Relaxed structures: WN

One point defect at a time was put into WN: N vacancy; W vacancy (site 1 of 2); W vacancy (site 2 of 2). The perfect cell has 32 atoms. Its lattice was held, and the atoms relaxed.

WN (P63/mmc), relaxed in PBEsol:
{"group": "P6_3/mmc", "cell": {"a": 2.832, "c": 11.49}, "sites": [["N", "4f", "1/3", "2/3", 0.63], ["W", "2a", 0, 0, 0], ["W", "2b", 0, 0, 0.25]]}

A neutral N vacancy in WN (P63/mmc), 32-atom cell, relaxed in PBEsol:
{"group": "P3m1", "cell": {"a": 5.664, "c": 11.49}, "sites": [["N", "1a", 0, 0, 0.1337], ["N", "1c", "2/3", "1/3", 0.6288], ["N", "1c", "2/3", "1/3", 0.87], ["N", "3d", 0.0031, 0.5016, 0.1298], ["N", "3d", 0.1657, 0.3315, 0.6286], ["N", "3d", 0.1669, 0.3337, 0.8691], ["N", "3d", 0.5007, 0.0013, 0.371], ["W", "1b", "1/3", "2/3", 0.2504], ["W", "1b", "1/3", "2/3", 0.4979], ["W", "1b", "1/3", "2/3", 0.7484], ["W", "1b", "1/3", "2/3", 0.9997], ["W", "3d", 0.3289, 0.1645, 0.4982], ["W", "3d", 0.3308, 0.1654, 0.2529], ["W", "3d", 0.3335, 0.1668, 0.7496], ["W", "3d", 0.3339, 0.167, 0.0012]]}

A neutral N vacancy in WN (P63/mmc), 32-atom cell, relaxed in r2SCAN:
{"group": "P3m1", "cell": {"a": 5.677, "c": 11.587}, "sites": [["N", "1a", 0, 0, 0.1342], ["N", "1c", "2/3", "1/3", 0.6302], ["N", "1c", "2/3", "1/3", 0.8682], ["N", "3d", 0.0035, 0.5017, 0.1309], ["N", "3d", 0.1657, 0.3314, 0.6301], ["N", "3d", 0.1669, 0.3337, 0.8675], ["N", "3d", 0.5006, 0.0012, 0.3702], ["W", "1b", "1/3", "2/3", 0.0002], ["W", "1b", "1/3", "2/3", 0.2505], ["W", "1b", "1/3", "2/3", 0.4976], ["W", "1b", "1/3", "2/3", 0.7483], ["W", "3d", 0.3266, 0.1633, 0.4973], ["W", "3d", 0.3301, 0.1651, 0.2533], ["W", "3d", 0.3336, 0.1668, 0.7494], ["W", "3d", 0.3343, 0.1671, 0.0015]]}

A neutral W vacancy (site 1 of 2) in WN (P63/mmc), 32-atom cell, relaxed in PBEsol:
{"group": "P-6m2", "cell": {"a": 5.664, "c": 11.49}, "sites": [["N", "2h", "1/3", "2/3", 0.3797], ["N", "2i", "2/3", "1/3", 0.1161], ["N", "6n", 0.167, 0.334, 0.1222], ["N", "6n", 0.3338, 0.1669, 0.3815], ["W", "1b", 0, 0, 0.5], ["W", "2g", 0, 0, 0.2341], ["W", "3j", 0.0022, 0.5011, 0], ["W", "3k", 0.5009, 0.0018, 0.5], ["W", "6n", 0.5001, 0.0003, 0.2477]]}

A neutral W vacancy (site 1 of 2) in WN (P63/mmc), 32-atom cell, relaxed in r2SCAN:
{"group": "P-6m2", "cell": {"a": 5.677, "c": 11.587}, "sites": [["N", "2h", "1/3", "2/3", 0.381], ["N", "2i", "2/3", "1/3", 0.1152], ["N", "6n", 0.1672, 0.3345, 0.1218], ["N", "6n", 0.334, 0.167, 0.3832], ["W", "1b", 0, 0, 0.5], ["W", "2g", 0, 0, 0.232], ["W", "3j", 0.0016, 0.5008, 0], ["W", "3k", 0.5011, 0.0021, 0.5], ["W", "6n", 0.5005, 0.001, 0.2474]]}

A neutral W vacancy (site 2 of 2) in WN (P63/mmc), 32-atom cell, relaxed in PBEsol:
{"group": "P-3m1", "cell": {"a": 5.664, "c": 11.49}, "sites": [["N", "2d", "1/3", "2/3", 0.6272], ["N", "2d", "1/3", "2/3", 0.8677], ["N", "6i", 0.1662, 0.3324, 0.132], ["N", "6i", 0.1678, 0.3357, 0.372], ["W", "1a", 0, 0, 0], ["W", "2c", 0, 0, 0.2589], ["W", "3e", 0, 0.5, 0], ["W", "3f", 0, 0.5, 0.5], ["W", "6i", 0.005, 0.5025, 0.2522]]}

A neutral W vacancy (site 2 of 2) in WN (P63/mmc), 32-atom cell, relaxed in r2SCAN:
{"group": "P-3m1", "cell": {"a": 5.677, "c": 11.587}, "sites": [["N", "2d", "1/3", "2/3", 0.6281], ["N", "2d", "1/3", "2/3", 0.8662], ["N", "6i", 0.1662, 0.3324, 0.1335], ["N", "6i", 0.1681, 0.3362, 0.3708], ["W", "1a", 0, 0, 0], ["W", "2c", 0, 0, 0.2589], ["W", "3e", 0, 0.5, 0], ["W", "3f", 0, 0.5, 0.5], ["W", "6i", 0.005, 0.5025, 0.2524]]}
